Triclinic ScAlTa2O8 from first principles

ScAlTa2O8 was modelled from ScTaO4 (P21; itself made from ZrO2 by substitution) by replacing 50% of the Sc by Al in an ordered pattern.

How was it computed?
We optimised the atoms and lattice with plane-wave r2SCAN in VASP. We then ran the hybrid HSE06 (VASP) on the result. For comparison we relaxed it with PBEsol (VASP).

Computing times, on virtual CPUs of a shared Intel Xeon server
Method | k-points | One run
r2SCAN (VASP) | 5×5×5 | not given
r2SCAN (GPAW) | 5×5×5 | 5.7 min on 8 CPUs
PBEsol (VASP) | 5×5×5 | not given
mBJ (VASP) | 5×5×5 | not given
HSE06 (VASP) | 3×3×3 | not given
One run is the wall time to compute the 12-atom cell from scratch, at fixed geometry with those k-points, plus any analysis of its bands, orbitals and charges, which differs between methods.

Where are the atoms?
data_ScAlTa2O8
_symmetry_space_group_name_H-M 'P1'
_symmetry_Int_Tables_number 1
_cell_length_a 4.925
_cell_length_b 4.979
_cell_length_c 5.176
_cell_angle_alpha 81.54
_cell_angle_beta 89.47
_cell_angle_gamma 87.37
loop_
_atom_site_label
_atom_site_fract_x
_atom_site_fract_y
_atom_site_fract_z
O1 0.2057 0.9551 0.6214
O2 0.3113 0.9412 0.1333
O3 0.3113 0.4537 0.7904
O4 0.7178 0.5175 0.2045
O5 0.2304 0.4445 0.3012
O6 0.7957 0.5954 0.6591
O7 0.6929 0.0453 0.3785
O8 0.794 0.1036 0.8766
Al1 0.5146 0.246 0.0666
Sc1 0.0325 0.7263 0.969
Ta1 0.9382 0.2605 0.5372
Ta2 0.4557 0.7109 0.4623

What is known of its stability?
Its r2SCAN energy of mixing from ScTaO4 and AlTaO4 in the P21 structure is −9 meV/atom.

What does the calculation predict?
Property | r2SCAN | HSE06 | PBEsol
Band gap (eV) | 3.60 | 4.66 | 3.09
Formation energy (eV/atom) | −3.318 | n/a | −3.118
Volume per atom (Å³) | 10.45 | n/a | 10.37

In r2SCAN the gap is direct; the valence edge is mainly O p; the conduction edge is mainly Ta d. The machine-learned potential SevenNet-0 has no result, as it relaxes the crystal to another structure.